Relaxed structures: Pd2AgZn

In Pd2AgZn, one Pd atom in 16 was replaced by Fe, Co or Pt. All runs used one cell of 32 atoms, in which the atoms and the lattice relaxed.

Pd2AgZn (Fm-3m), relaxed in r2SCAN+rVV10:
{"group": "Fm-3m", "cell": {"a": 6.188}, "sites": [["Ag", "4a", 0, 0, 0], ["Pd", "8c", 0.25, 0.25, 0.25], ["Zn", "4b", 0, 0, 0.5]]}

Pd2AgZn (Fm-3m), relaxed in HISS:
{"group": "Fm-3m", "cell": {"a": 6.244}, "sites": [["Ag", "4a", 0, 0, 0], ["Pd", "8c", 0.25, 0.25, 0.25], ["Zn", "4b", 0, 0, 0.5]]}

Fe substituting for Pd in Pd2AgZn (Fm-3m), 1 in 16, spin-polarized, relaxed in r2SCAN:
{"group": "F-43m", "cell": {"a": 12.437}, "sites": [["Ag", "16e", 0.1239, 0.1239, 0.1239], ["Ag", "16e", 0.1244, 0.1244, 0.6244], ["Fe", "4a", 0, 0, 0], ["Pd", "4b", 0, 0, 0.5], ["Pd", "4c", 0.25, 0.25, 0.25], ["Pd", "4d", 0.25, 0.25, 0.75], ["Pd", "24f", 0, 0, 0.247], ["Pd", "24g", 0.001, 0.25, 0.25], ["Zn", "16e", 0.1245, 0.1245, 0.3755], ["Zn", "16e", 0.1277, 0.1277, 0.8723]]}

Fe substituting for Pd in Pd2AgZn (Fm-3m), 1 in 16, spin-polarized, relaxed in PBEsol:
{"group": "F-43m", "cell": {"a": 12.33}, "sites": [["Ag", "16e", 0.1229, 0.1229, 0.1229], ["Ag", "16e", 0.1248, 0.1248, 0.6248], ["Fe", "4a", 0, 0, 0], ["Pd", "4b", 0, 0, 0.5], ["Pd", "4c", 0.25, 0.25, 0.25], ["Pd", "4d", 0.25, 0.25, 0.75], ["Pd", "24f", 0, 0, 0.2488], ["Pd", "24g", 0.0014, 0.25, 0.25], ["Zn", "16e", 0.1246, 0.1246, 0.3754], ["Zn", "16e", 0.1261, 0.1261, 0.8739]]}

Fe substituting for Pd in Pd2AgZn (Fm-3m), 1 in 16, spin-polarized, relaxed in r2SCAN+rVV10:
{"group": "F-43m", "cell": {"a": 12.373}, "sites": [["Ag", "16e", 0.1238, 0.1238, 0.1238], ["Ag", "16e", 0.1245, 0.1245, 0.6245], ["Fe", "4a", 0, 0, 0], ["Pd", "4b", 0, 0, 0.5], ["Pd", "4c", 0.25, 0.25, 0.25], ["Pd", "4d", 0.25, 0.25, 0.75], ["Pd", "24f", 0, 0, 0.2473], ["Pd", "24g", 0.0011, 0.25, 0.25], ["Zn", "16e", 0.1245, 0.1245, 0.3755], ["Zn", "16e", 0.1275, 0.1275, 0.8725]]}

Fe substituting for Pd in Pd2AgZn (Fm-3m), 1 in 16, spin-polarized, relaxed in HISS:
{"group": "F-43m", "cell": {"a": 12.498}, "sites": [["Ag", "16e", 0.1243, 0.1243, 0.6243], ["Ag", "16e", 0.1246, 0.1246, 0.1246], ["Fe", "4a", 0, 0, 0], ["Pd", "4b", 0, 0, 0.5], ["Pd", "4c", 0.25, 0.25, 0.25], ["Pd", "4d", 0.25, 0.25, 0.75], ["Pd", "24f", 0, 0, 0.2467], ["Pd", "24g", 0.0007, 0.25, 0.25], ["Zn", "16e", 0.1246, 0.1246, 0.3754], ["Zn", "16e", 0.1287, 0.1287, 0.8713]]}

Fe substituting for Pd in Pd2AgZn (Fm-3m), 1 in 16, spin-polarized, relaxed in HSE06:
{"group": "F-43m", "cell": {"a": 12.508}, "sites": [["Ag", "16e", 0.1243, 0.1243, 0.6243], ["Ag", "16e", 0.1244, 0.1244, 0.1244], ["Fe", "4a", 0, 0, 0], ["Pd", "4b", 0, 0, 0.5], ["Pd", "4c", 0.25, 0.25, 0.25], ["Pd", "4d", 0.25, 0.25, 0.75], ["Pd", "24f", 0, 0, 0.2465], ["Pd", "24g", 0.0008, 0.25, 0.25], ["Zn", "16e", 0.1245, 0.1245, 0.3755], ["Zn", "16e", 0.1287, 0.1287, 0.8713]]}

Co substituting for Pd in Pd2AgZn (Fm-3m), 1 in 16, spin-polarized, relaxed in r2SCAN (doubtful: the run may have ended in a false, metastable or unconverged electronic or spin state):
{"group": "F-43m", "cell": {"a": 12.414}, "sites": [["Ag", "16e", 0.1224, 0.1224, 0.1224], ["Ag", "16e", 0.125, 0.125, 0.625], ["Co", "4a", 0, 0, 0], ["Pd", "4b", 0, 0, 0.5], ["Pd", "4c", 0.25, 0.25, 0.25], ["Pd", "4d", 0.25, 0.25, 0.75], ["Pd", "24f", 0, 0, 0.2493], ["Pd", "24g", 0.0015, 0.25, 0.25], ["Zn", "16e", 0.1249, 0.1249, 0.3751], ["Zn", "16e", 0.1253, 0.1253, 0.8747]]}

Co substituting for Pd in Pd2AgZn (Fm-3m), 1 in 16, spin-polarized, relaxed in PBEsol:
{"group": "F-43m", "cell": {"a": 12.314}, "sites": [["Ag", "16e", 0.1222, 0.1222, 0.1222], ["Ag", "16e", 0.1252, 0.1252, 0.6252], ["Co", "4a", 0, 0, 0], ["Pd", "4b", 0, 0, 0.5], ["Pd", "4c", 0.25, 0.25, 0.25], ["Pd", "4d", 0.25, 0.25, 0.75], ["Pd", "24f", 0, 0, 0.2501], ["Pd", "24g", 0.0013, 0.25, 0.25], ["Zn", "16e", 0.1238, 0.1238, 0.8762], ["Zn", "16e", 0.1249, 0.1249, 0.3751]]}

Co substituting for Pd in Pd2AgZn (Fm-3m), 1 in 16, spin-polarized, relaxed in r2SCAN+rVV10 (doubtful: the run may have ended in a false, metastable or unconverged electronic or spin state):
{"group": "F-43m", "cell": {"a": 12.351}, "sites": [["Ag", "16e", 0.1224, 0.1224, 0.1224], ["Ag", "16e", 0.1251, 0.1251, 0.6251], ["Co", "4a", 0, 0, 0], ["Pd", "4b", 0, 0, 0.5], ["Pd", "4c", 0.25, 0.25, 0.25], ["Pd", "4d", 0.25, 0.25, 0.75], ["Pd", "24f", 0, 0, 0.2495], ["Pd", "24g", 0.0014, 0.25, 0.25], ["Zn", "16e", 0.1249, 0.1249, 0.3751], ["Zn", "16e", 0.1251, 0.1251, 0.8749]]}

Co substituting for Pd in Pd2AgZn (Fm-3m), 1 in 16, spin-polarized, relaxed in HISS (doubtful):
{"group": "F-43m", "cell": {"a": 12.504}, "sites": [["Ag", "16e", 0.1238, 0.1238, 0.1238], ["Ag", "16e", 0.1244, 0.1244, 0.6244], ["Co", "4a", 0, 0, 0], ["Pd", "4b", 0, 0, 0.5], ["Pd", "4c", 0.25, 0.25, 0.25], ["Pd", "4d", 0.25, 0.25, 0.75], ["Pd", "24f", 0, 0, 0.2471], ["Pd", "24g", 0.0013, 0.25, 0.25], ["Zn", "16e", 0.1247, 0.1247, 0.3753], ["Zn", "16e", 0.1298, 0.1298, 0.8702]]}

Co substituting for Pd in Pd2AgZn (Fm-3m), 1 in 16, spin-polarized, relaxed in HSE06 (doubtful):
{"group": "F-43m", "cell": {"a": 12.51}, "sites": [["Ag", "16e", 0.1234, 0.1234, 0.1234], ["Ag", "16e", 0.1245, 0.1245, 0.6245], ["Co", "4a", 0, 0, 0], ["Pd", "4b", 0, 0, 0.5], ["Pd", "4c", 0.25, 0.25, 0.25], ["Pd", "4d", 0.25, 0.25, 0.75], ["Pd", "24f", 0, 0, 0.2476], ["Pd", "24g", 0.0015, 0.25, 0.25], ["Zn", "16e", 0.1247, 0.1247, 0.3753], ["Zn", "16e", 0.1292, 0.1292, 0.8708]]}

Pt substituting for Pd in Pd2AgZn (Fm-3m), 1 in 16, relaxed in r2SCAN:
{"group": "F-43m", "cell": {"a": 12.441}, "sites": [["Ag", "16e", 0.125, 0.125, 0.625], ["Ag", "16e", 0.1256, 0.1256, 0.1256], ["Pd", "4b", 0, 0, 0.5], ["Pd", "4c", 0.25, 0.25, 0.25], ["Pd", "4d", 0.25, 0.25, 0.75], ["Pd", "24f", 0, 0, 0.2498], ["Pd", "24g", 0.0004, 0.25, 0.75], ["Pt", "4a", 0, 0, 0], ["Zn", "16e", 0.1245, 0.1245, 0.8755], ["Zn", "16e", 0.1249, 0.1249, 0.3751]]}

Pt substituting for Pd in Pd2AgZn (Fm-3m), 1 in 16, relaxed in PBEsol:
{"group": "F-43m", "cell": {"a": 12.347}, "sites": [["Ag", "16e", 0.1249, 0.1249, 0.6249], ["Ag", "16e", 0.1256, 0.1256, 0.1256], ["Pd", "4b", 0, 0, 0.5], ["Pd", "4c", 0.25, 0.25, 0.25], ["Pd", "4d", 0.25, 0.25, 0.75], ["Pd", "24f", 0, 0, 0.2496], ["Pd", "24g", 0.0003, 0.25, 0.75], ["Pt", "4a", 0, 0, 0], ["Zn", "16e", 0.1248, 0.1248, 0.8752], ["Zn", "16e", 0.1249, 0.1249, 0.3751]]}

Pt substituting for Pd in Pd2AgZn (Fm-3m), 1 in 16, relaxed in r2SCAN+rVV10:
{"group": "F-43m", "cell": {"a": 12.378}, "sites": [["Ag", "16e", 0.125, 0.125, 0.625], ["Ag", "16e", 0.1257, 0.1257, 0.1257], ["Pd", "4b", 0, 0, 0.5], ["Pd", "4c", 0.25, 0.25, 0.25], ["Pd", "4d", 0.25, 0.25, 0.75], ["Pd", "24f", 0, 0, 0.2497], ["Pd", "24g", 0.0004, 0.25, 0.75], ["Pt", "4a", 0, 0, 0], ["Zn", "16e", 0.1246, 0.1246, 0.8754], ["Zn", "16e", 0.1249, 0.1249, 0.3751]]}

Pt substituting for Pd in Pd2AgZn (Fm-3m), 1 in 16, relaxed in HISS:
{"group": "F-43m", "cell": {"a": 12.487}, "sites": [["Ag", "16e", 0.125, 0.125, 0.625], ["Ag", "16e", 0.1255, 0.1255, 0.1255], ["Pd", "4b", 0, 0, 0.5], ["Pd", "4c", 0.25, 0.25, 0.25], ["Pd", "4d", 0.25, 0.25, 0.75], ["Pd", "24f", 0, 0, 0.2495], ["Pd", "24g", 0.0003, 0.25, 0.75], ["Pt", "4a", 0, 0, 0], ["Zn", "16e", 0.1243, 0.1243, 0.8757], ["Zn", "16e", 0.125, 0.125, 0.375]]}

Pt substituting for Pd in Pd2AgZn (Fm-3m), 1 in 16, relaxed in HSE06:
{"group": "F-43m", "cell": {"a": 12.5}, "sites": [["Ag", "16e", 0.125, 0.125, 0.625], ["Ag", "16e", 0.1255, 0.1255, 0.1255], ["Pd", "4b", 0, 0, 0.5], ["Pd", "4c", 0.25, 0.25, 0.25], ["Pd", "4d", 0.25, 0.25, 0.75], ["Pd", "24f", 0, 0, 0.2496], ["Pd", "24g", 0.0003, 0.25, 0.75], ["Pt", "4a", 0, 0, 0], ["Zn", "16e", 0.1244, 0.1244, 0.8756], ["Zn", "16e", 0.125, 0.125, 0.375]]}
